Relaxed structures: CdHg4SSe4

In CdHg4SSe4, every Hg atom was replaced by Mg or Pb. Each began in the structure of CdHg4SSe4, and the atoms and the lattice relaxed within its symmetry.

CdHg4SSe4 (I-4m2), relaxed in r2SCAN+rVV10:
{"group": "I-4m2", "cell": {"a": 4.309, "c": 30.342}, "sites": [["Cd", "2b", 0, 0, 0.5], ["Hg", "4e", 0, 0, 0.1016], ["Hg", "4e", 0, 0, 0.2961], ["S", "2c", 0, 0.5, 0.25], ["Se", "4f", 0, 0.5, 0.0502], ["Se", "4f", 0, 0.5, 0.6527]]}

CdHg4SSe4 (I-4m2), relaxed in HISS:
{"group": "I-4m2", "cell": {"a": 4.3, "c": 30.342}, "sites": [["Cd", "2b", 0, 0, 0.5], ["Hg", "4e", 0, 0, 0.1017], ["Hg", "4e", 0, 0, 0.2963], ["S", "2c", 0, 0.5, 0.25], ["Se", "4f", 0, 0.5, 0.0506], ["Se", "4f", 0, 0.5, 0.6528]]}

CdHg4SSe4 (I-4m2), relaxed in HSE06:
{"group": "I-4m2", "cell": {"a": 4.33, "c": 30.558}, "sites": [["Cd", "2b", 0, 0, 0.5], ["Hg", "4e", 0, 0, 0.1016], ["Hg", "4e", 0, 0, 0.2963], ["S", "2c", 0, 0.5, 0.25], ["Se", "4f", 0, 0.5, 0.0504], ["Se", "4f", 0, 0.5, 0.6527]]}

CdMg4SSe4 (I-4m2), relaxed in PBEsol:
{"group": "I-4m2", "cell": {"a": 4.192, "c": 29.333}, "sites": [["Cd", "2b", 0, 0, 0.5], ["Mg", "4e", 0, 0, 0.1042], ["Mg", "4e", 0, 0, 0.2948], ["S", "2c", 0, 0.5, 0.25], ["Se", "4f", 0, 0.5, 0.0538], ["Se", "4f", 0, 0.5, 0.6548]]}

CdMg4SSe4 (I-4m2), relaxed in HISS:
{"group": "I-4m2", "cell": {"a": 4.192, "c": 29.409}, "sites": [["Cd", "2b", 0, 0, 0.5], ["Mg", "4e", 0, 0, 0.1044], ["Mg", "4e", 0, 0, 0.2948], ["S", "2c", 0, 0.5, 0.25], ["Se", "4f", 0, 0.5, 0.0542], ["Se", "4f", 0, 0.5, 0.6549]]}

CdMg4SSe4 (I-4m2), relaxed in HSE06:
{"group": "I-4m2", "cell": {"a": 4.205, "c": 29.515}, "sites": [["Cd", "2b", 0, 0, 0.5], ["Mg", "4e", 0, 0, 0.1046], ["Mg", "4e", 0, 0, 0.2948], ["S", "2c", 0, 0.5, 0.25], ["Se", "4f", 0, 0.5, 0.0545], ["Se", "4f", 0, 0.5, 0.655]]}

CdPb4SSe4 (I-4m2), unstable to distortion according to a learned potential, relaxed in PBEsol:
{"group": "I-4m2", "cell": {"a": 4.573, "c": 34.14}, "sites": [["Cd", "2b", 0, 0, 0.5], ["Pb", "4e", 0, 0, 0.0938], ["Pb", "4e", 0, 0, 0.2988], ["S", "2c", 0, 0.5, 0.25], ["Se", "4f", 0, 0.5, 0.0404], ["Se", "4f", 0, 0.5, 0.6476]]}

CdPb4SSe4 (I-4m2), unstable to distortion according to a learned potential, relaxed in r2SCAN+rVV10:
{"group": "I-4m2", "cell": {"a": 4.552, "c": 34.712}, "sites": [["Cd", "2b", 0, 0, 0.5], ["Pb", "4e", 0, 0, 0.0938], ["Pb", "4e", 0, 0, 0.2989], ["S", "2c", 0, 0.5, 0.25], ["Se", "4f", 0, 0.5, 0.0404], ["Se", "4f", 0, 0.5, 0.6475]]}

CdPb4SSe4 (I-4m2), unstable to distortion according to a learned potential, relaxed in HISS:
{"group": "I-4m2", "cell": {"a": 4.61, "c": 34.194}, "sites": [["Cd", "2b", 0, 0, 0.5], ["Pb", "4e", 0, 0, 0.0938], ["Pb", "4e", 0, 0, 0.2988], ["S", "2c", 0, 0.5, 0.25], ["Se", "4f", 0, 0.5, 0.0404], ["Se", "4f", 0, 0.5, 0.6475]]}

CdPb4SSe4 (I-4m2), unstable to distortion according to a learned potential, relaxed in HSE06:
{"group": "I-4m2", "cell": {"a": 4.645, "c": 34.201}, "sites": [["Cd", "2b", 0, 0, 0.5], ["Pb", "4e", 0, 0, 0.0939], ["Pb", "4e", 0, 0, 0.2988], ["S", "2c", 0, 0.5, 0.25], ["Se", "4f", 0, 0.5, 0.0406], ["Se", "4f", 0, 0.5, 0.6476]]}

CdPb4SSe4 (I-4m2), held on the lattice of CdHg4SSe4, relaxed in r2SCAN:
{"group": "I-4m2", "cell": {"a": 4.337, "c": 30.498}, "sites": [["Cd", "2b", 0, 0, 0.5], ["Pb", "4e", 0, 0, 0.0934], ["Pb", "4e", 0, 0, 0.2981], ["S", "2c", 0, 0.5, 0.25], ["Se", "4f", 0, 0.5, 0.0394], ["Se", "4f", 0, 0.5, 0.6475]]}

CdPb4SSe4 (I-4m2), held on the lattice of CdHg4SSe4, relaxed in PBEsol:
{"group": "I-4m2", "cell": {"a": 4.301, "c": 30.243}, "sites": [["Cd", "2b", 0, 0, 0.5], ["Pb", "4e", 0, 0, 0.0935], ["Pb", "4e", 0, 0, 0.2977], ["S", "2c", 0, 0.5, 0.25], ["Se", "4f", 0, 0.5, 0.0395], ["Se", "4f", 0, 0.5, 0.6475]]}

CdPb4SSe4 (I-4m2), held on the lattice of CdHg4SSe4, relaxed in HISS:
{"group": "I-4m2", "cell": {"a": 4.302, "c": 30.317}, "sites": [["Cd", "2b", 0, 0, 0.5], ["Pb", "4e", 0, 0, 0.0936], ["Pb", "4e", 0, 0, 0.2981], ["S", "2c", 0, 0.5, 0.25], ["Se", "4f", 0, 0.5, 0.0396], ["Se", "4f", 0, 0.5, 0.6477]]}

CdPb4SSe4 (I-4m2), held on the lattice of CdHg4SSe4, relaxed in HSE06:
{"group": "I-4m2", "cell": {"a": 4.333, "c": 30.529}, "sites": [["Cd", "2b", 0, 0, 0.5], ["Pb", "4e", 0, 0, 0.0936], ["Pb", "4e", 0, 0, 0.2982], ["S", "2c", 0, 0.5, 0.25], ["Se", "4f", 0, 0.5, 0.0396], ["Se", "4f", 0, 0.5, 0.6476]]}
